Relaxed structures: Hf3ZrC2N2

One point defect at a time was put into Hf3ZrC2N2: N vacancy (next to 5 Hf and 1 Zr); N vacancy (next to 4 Hf and 2 Zr); Zr vacancy. The perfect cell has 32 atoms. Its lattice was held, and the atoms relaxed.

Hf3ZrC2N2 (Pm), relaxed in PBEsol (VASP):
{"group": "Pm", "cell": {"a": 5.593, "b": 3.231, "c": 5.594, "beta": 109.44}, "sites": [["C", "1a", 0.2483, 0, 0.7509], ["C", "1b", 0.2469, 0.5, 0.2475], ["Hf", "1a", 0.0025, 0, 0.001], ["Hf", "1b", 0.003, 0.5, 0.5009], ["Hf", "1b", 0.4967, 0.5, 0.9987], ["N", "1a", 0.7518, 0, 0.2472], ["N", "1b", 0.7536, 0.5, 0.7546], ["Zr", "1a", 0.4973, 0, 0.4991]]}

A neutral N vacancy (next to 5 Hf and 1 Zr) in Hf3ZrC2N2 (Pm), 32-atom cell, relaxed in PBEsol (VASP):
31
Lattice="3.7297 0 5.2761 -5.593 6.4611 -0.0011 -5.593 -6.4611 -0.0011" pbc="T T T"
Hf -5.602 -3.224 0.019
Hf -2.803 -1.625 0.002
Hf -2.803 1.625 0.002
Hf -5.602 3.224 0.019
C -4.669 -4.85 1.304
N -7.441 -3.237 1.302
C -4.679 -1.609 1.306
N -1.85 0 1.304
C -4.679 1.609 1.306
N -7.441 3.237 1.302
C -4.669 4.85 1.304
Zr -3.719 -3.236 2.617
Hf -0.924 -1.625 2.632
Zr -3.766 0 2.642
Hf -0.924 1.625 2.632
Zr -3.719 3.236 2.617
Hf -6.499 -1.666 2.677
Zr 1.809 0 2.679
Hf -6.499 1.666 2.677
N -2.781 -4.85 3.985
C -0.01 -3.243 3.962
N -2.787 -1.609 3.976
C -5.603 0 3.96
C -0.012 0 3.962
N -2.787 1.609 3.976
C -0.01 3.243 3.962
N -2.781 4.85 3.985
Hf -4.69 -1.666 5.235
Hf -1.805 0 5.23
Hf -4.69 1.666 5.235
Hf -7.423 0 5.271

A neutral N vacancy (next to 4 Hf and 2 Zr) in Hf3ZrC2N2 (Pm), 32-atom cell, relaxed in PBEsol (VASP):
31
Lattice="3.7297 0 5.2761 -5.593 6.4611 -0.0011 -5.593 -6.4611 -0.0011" pbc="T T T"
Hf -5.569 -3.185 0.036
Hf -2.869 1.615 0.049
Hf -5.569 6.416 0.036
C -4.675 -4.846 1.301
N -7.44 -3.236 1.307
C -4.675 -1.633 1.303
N -7.442 0.006 1.297
N -1.847 0.006 1.308
C -4.673 1.615 1.304
N -7.442 3.225 1.297
C -4.675 4.863 1.303
Zr -3.75 -3.19 2.604
Zr -3.733 -0.015 2.642
Hf -6.457 1.615 2.583
Hf -0.897 1.615 2.636
Zr -3.733 3.246 2.642
Zr -3.75 6.42 2.604
Hf -6.53 -1.61 2.656
Hf -0.937 -1.62 2.658
C -0.015 -3.236 3.96
N -2.782 -1.616 3.982
C -5.607 0.005 3.959
C -0.007 0.005 3.962
N -2.785 1.615 3.98
C -0.007 3.225 3.962
N -2.782 4.847 3.982
Hf -4.656 -1.621 5.254
Hf 0.937 -1.61 5.255
Hf -1.86 -0.012 5.269
Hf -4.697 1.615 5.273
Hf -1.86 3.243 5.269

A neutral Zr vacancy in Hf3ZrC2N2 (Pm), 32-atom cell, relaxed in PBEsol (VASP):
31
Lattice="3.7297 0 5.2761 -5.593 6.4611 -0.0011 -5.593 -6.4611 -0.0011" pbc="T T T"
Hf -8.434 -1.591 0.041
Hf -5.581 0 0.007
Hf -8.434 1.591 0.041
C -4.698 -4.788 1.27
N -7.456 -3.211 1.309
C -4.663 -1.604 1.319
N -7.374 0 1.258
N -1.837 0 1.293
C -4.663 1.604 1.319
N -7.456 3.211 1.309
C -4.698 4.788 1.27
Zr -3.746 -3.283 2.626
Hf -0.871 -1.587 2.626
Zr -3.738 0 2.641
Hf -0.871 1.587 2.626
Zr -3.746 3.283 2.626
Hf -6.57 -1.59 2.653
Hf -6.57 1.59 2.653
N -2.749 -4.758 4.028
C -0.005 -3.225 3.953
N -2.784 -1.606 3.981
C -5.619 0 3.969
C -0.041 0 3.985
N -2.784 1.606 3.981
C -0.005 3.225 3.953
N -2.749 4.758 4.028
Hf 0.949 -1.586 5.222
Hf 0.949 1.586 5.222
Hf -1.861 -3.195 5.273
Hf 3.726 0 5.271
Hf -1.861 3.195 5.273
